Relaxed structures: ScAg2In4

In ScAg2In4, every Sc atom was replaced by Ti, Y or Zr. Each began in the structure of ScAg2In4, and the atoms and the lattice relaxed within its symmetry.

ScAg2In4 (P4/mmm), relaxed in optB88-vdW (VASP):
{"group": "P4/mmm", "cell": {"a": 4.717, "c": 7.11}, "sites": [["Ag", "1b", 0, 0, 0.5], ["Ag", "1c", 0.5, 0.5, 0], ["In", "4i", 0, 0.5, 0.2694], ["Sc", "1a", 0, 0, 0]]}

ScAg2In4 (P4/mmm), relaxed in r2SCAN+rVV10 (our DFT code):
{"group": "P4/mmm", "cell": {"a": 4.64, "c": 7.048}, "sites": [["Ag", "1b", 0, 0, 0.5], ["Ag", "1c", 0.5, 0.5, 0], ["In", "4i", 0, 0.5, 0.2711], ["Sc", "1a", 0, 0, 0]]}

ScAg2In4 (P4/mmm), relaxed in OFR2 (VASP):
{"group": "P4/mmm", "cell": {"a": 4.627, "c": 7.034}, "sites": [["Ag", "1b", 0, 0, 0.5], ["Ag", "1c", 0.5, 0.5, 0], ["In", "4i", 0, 0.5, 0.2709], ["Sc", "1a", 0, 0, 0]]}

ScAg2In4 (P4/mmm), relaxed in HISS (our DFT code):
{"group": "P4/mmm", "cell": {"a": 4.65, "c": 7.15}, "sites": [["Ag", "1b", 0, 0, 0.5], ["Ag", "1c", 0.5, 0.5, 0], ["In", "4i", 0, 0.5, 0.2706], ["Sc", "1a", 0, 0, 0]]}

ScAg2In4 (P4/mmm), relaxed in HSE06 (our DFT code):
{"group": "P4/mmm", "cell": {"a": 4.665, "c": 7.166}, "sites": [["Ag", "1b", 0, 0, 0.5], ["Ag", "1c", 0.5, 0.5, 0], ["In", "4i", 0, 0.5, 0.2702], ["Sc", "1a", 0, 0, 0]]}

ScAg2In4 (P4/mmm), relaxed in LDA (SIESTA):
{"group": "P4/mmm", "cell": {"a": 4.57, "c": 6.954}, "sites": [["Ag", "1b", 0, 0, 0.5], ["Ag", "1c", 0.5, 0.5, 0], ["In", "4i", 0, 0.5, 0.2698], ["Sc", "1a", 0, 0, 0]]}

TiAg2In4 (P4/mmm), relaxed in PBEsol (our DFT code):
{"group": "P4/mmm", "cell": {"a": 4.587, "c": 6.868}, "sites": [["Ag", "1b", 0, 0, 0.5], ["Ag", "1c", 0.5, 0.5, 0], ["In", "4i", 0, 0.5, 0.2643], ["Ti", "1a", 0, 0, 0]]}

TiAg2In4 (P4/mmm), relaxed in r2SCAN+rVV10 (our DFT code):
{"group": "P4/mmm", "cell": {"a": 4.596, "c": 6.895}, "sites": [["Ag", "1b", 0, 0, 0.5], ["Ag", "1c", 0.5, 0.5, 0], ["In", "4i", 0, 0.5, 0.2648], ["Ti", "1a", 0, 0, 0]]}

TiAg2In4 (P4/mmm), relaxed in HISS (our DFT code):
{"group": "P4/mmm", "cell": {"a": 4.636, "c": 6.862}, "sites": [["Ag", "1b", 0, 0, 0.5], ["Ag", "1c", 0.5, 0.5, 0], ["In", "4i", 0, 0.5, 0.2645], ["Ti", "1a", 0, 0, 0]]}

TiAg2In4 (P4/mmm), relaxed in HSE06 (our DFT code):
{"group": "P4/mmm", "cell": {"a": 4.646, "c": 6.909}, "sites": [["Ag", "1b", 0, 0, 0.5], ["Ag", "1c", 0.5, 0.5, 0], ["In", "4i", 0, 0.5, 0.2645], ["Ti", "1a", 0, 0, 0]]}

TiAg2In4 (P4/mmm), relaxed in LDA (SIESTA):
{"group": "P4/mmm", "cell": {"a": 4.536, "c": 6.814}, "sites": [["Ag", "1b", 0, 0, 0.5], ["Ag", "1c", 0.5, 0.5, 0], ["In", "4i", 0, 0.5, 0.2642], ["Ti", "1a", 0, 0, 0]]}

YAg2In4 (P4/mmm), relaxed in PBEsol (our DFT code):
{"group": "P4/mmm", "cell": {"a": 4.674, "c": 7.221}, "sites": [["Ag", "1b", 0, 0, 0.5], ["Ag", "1c", 0.5, 0.5, 0], ["In", "4i", 0, 0.5, 0.2801], ["Y", "1a", 0, 0, 0]]}

YAg2In4 (P4/mmm), relaxed in r2SCAN+rVV10 (our DFT code):
{"group": "P4/mmm", "cell": {"a": 4.69, "c": 7.268}, "sites": [["Ag", "1b", 0, 0, 0.5], ["Ag", "1c", 0.5, 0.5, 0], ["In", "4i", 0, 0.5, 0.2817], ["Y", "1a", 0, 0, 0]]}

YAg2In4 (P4/mmm), relaxed in HISS (our DFT code):
{"group": "P4/mmm", "cell": {"a": 4.72, "c": 7.331}, "sites": [["Ag", "1b", 0, 0, 0.5], ["Ag", "1c", 0.5, 0.5, 0], ["In", "4i", 0, 0.5, 0.2814], ["Y", "1a", 0, 0, 0]]}

YAg2In4 (P4/mmm), relaxed in HSE06 (our DFT code):
{"group": "P4/mmm", "cell": {"a": 4.733, "c": 7.343}, "sites": [["Ag", "1b", 0, 0, 0.5], ["Ag", "1c", 0.5, 0.5, 0], ["In", "4i", 0, 0.5, 0.2809], ["Y", "1a", 0, 0, 0]]}

YAg2In4 (P4/mmm), relaxed in LDA (SIESTA):
{"group": "P4/mmm", "cell": {"a": 4.627, "c": 7.128}, "sites": [["Ag", "1b", 0, 0, 0.5], ["Ag", "1c", 0.5, 0.5, 0], ["In", "4i", 0, 0.5, 0.2792], ["Y", "1a", 0, 0, 0]]}

ZrAg2In4 (P4/mmm), relaxed in PBEsol (our DFT code):
{"group": "P4/mmm", "cell": {"a": 4.625, "c": 7.009}, "sites": [["Ag", "1b", 0, 0, 0.5], ["Ag", "1c", 0.5, 0.5, 0], ["In", "4i", 0, 0.5, 0.2727], ["Zr", "1a", 0, 0, 0]]}

ZrAg2In4 (P4/mmm), relaxed in optB88-vdW (VASP):
{"group": "P4/mmm", "cell": {"a": 4.713, "c": 7.104}, "sites": [["Ag", "1b", 0, 0, 0.5], ["Ag", "1c", 0.5, 0.5, 0], ["In", "4i", 0, 0.5, 0.2719], ["Zr", "1a", 0, 0, 0]]}

ZrAg2In4 (P4/mmm), relaxed in r2SCAN+rVV10 (our DFT code):
{"group": "P4/mmm", "cell": {"a": 4.64, "c": 7.039}, "sites": [["Ag", "1b", 0, 0, 0.5], ["Ag", "1c", 0.5, 0.5, 0], ["In", "4i", 0, 0.5, 0.2736], ["Zr", "1a", 0, 0, 0]]}

ZrAg2In4 (P4/mmm), relaxed in OFR2 (VASP):
{"group": "P4/mmm", "cell": {"a": 4.634, "c": 7.009}, "sites": [["Ag", "1b", 0, 0, 0.5], ["Ag", "1c", 0.5, 0.5, 0], ["In", "4i", 0, 0.5, 0.2731], ["Zr", "1a", 0, 0, 0]]}

ZrAg2In4 (P4/mmm), relaxed in HISS (our DFT code):
{"group": "P4/mmm", "cell": {"a": 4.67, "c": 7.047}, "sites": [["Ag", "1b", 0, 0, 0.5], ["Ag", "1c", 0.5, 0.5, 0], ["In", "4i", 0, 0.5, 0.2734], ["Zr", "1a", 0, 0, 0]]}

ZrAg2In4 (P4/mmm), relaxed in HSE06 (our DFT code):
{"group": "P4/mmm", "cell": {"a": 4.68, "c": 7.077}, "sites": [["Ag", "1b", 0, 0, 0.5], ["Ag", "1c", 0.5, 0.5, 0], ["In", "4i", 0, 0.5, 0.273], ["Zr", "1a", 0, 0, 0]]}

ZrAg2In4 (P4/mmm), relaxed in LDA (SIESTA):
{"group": "P4/mmm", "cell": {"a": 4.576, "c": 6.954}, "sites": [["Ag", "1b", 0, 0, 0.5], ["Ag", "1c", 0.5, 0.5, 0], ["In", "4i", 0, 0.5, 0.2728], ["Zr", "1a", 0, 0, 0]]}

YAg2In4 (P4/mmm), held on the lattice of ScAg2In4, relaxed in r2SCAN (our DFT code):
{"group": "P4/mmm", "cell": {"a": 4.665, "c": 7.091}, "sites": [["Ag", "1b", 0, 0, 0.5], ["Ag", "1c", 0.5, 0.5, 0], ["In", "4i", 0, 0.5, 0.2804], ["Y", "1a", 0, 0, 0]]}

YAg2In4 (P4/mmm), held on the lattice of ScAg2In4, relaxed in PBEsol (our DFT code):
{"group": "P4/mmm", "cell": {"a": 4.624, "c": 7.021}, "sites": [["Ag", "1b", 0, 0, 0.5], ["Ag", "1c", 0.5, 0.5, 0], ["In", "4i", 0, 0.5, 0.2793], ["Y", "1a", 0, 0, 0]]}

YAg2In4 (P4/mmm), held on the lattice of ScAg2In4, relaxed in r2SCAN+rVV10 (our DFT code):
{"group": "P4/mmm", "cell": {"a": 4.64, "c": 7.047}, "sites": [["Ag", "1b", 0, 0, 0.5], ["Ag", "1c", 0.5, 0.5, 0], ["In", "4i", 0, 0.5, 0.2806], ["Y", "1a", 0, 0, 0]]}

YAg2In4 (P4/mmm), held on the lattice of ScAg2In4, relaxed in HISS (our DFT code):
{"group": "P4/mmm", "cell": {"a": 4.65, "c": 7.15}, "sites": [["Ag", "1b", 0, 0, 0.5], ["Ag", "1c", 0.5, 0.5, 0], ["In", "4i", 0, 0.5, 0.2803], ["Y", "1a", 0, 0, 0]]}

YAg2In4 (P4/mmm), held on the lattice of ScAg2In4, relaxed in HSE06 (our DFT code):
{"group": "P4/mmm", "cell": {"a": 4.665, "c": 7.165}, "sites": [["Ag", "1b", 0, 0, 0.5], ["Ag", "1c", 0.5, 0.5, 0], ["In", "4i", 0, 0.5, 0.28], ["Y", "1a", 0, 0, 0]]}

YAg2In4 (P4/mmm), held on the lattice of ScAg2In4, relaxed in LDA (SIESTA):
{"group": "P4/mmm", "cell": {"a": 4.57, "c": 6.953}, "sites": [["Ag", "1b", 0, 0, 0.5], ["Ag", "1c", 0.5, 0.5, 0], ["In", "4i", 0, 0.5, 0.2786], ["Y", "1a", 0, 0, 0]]}
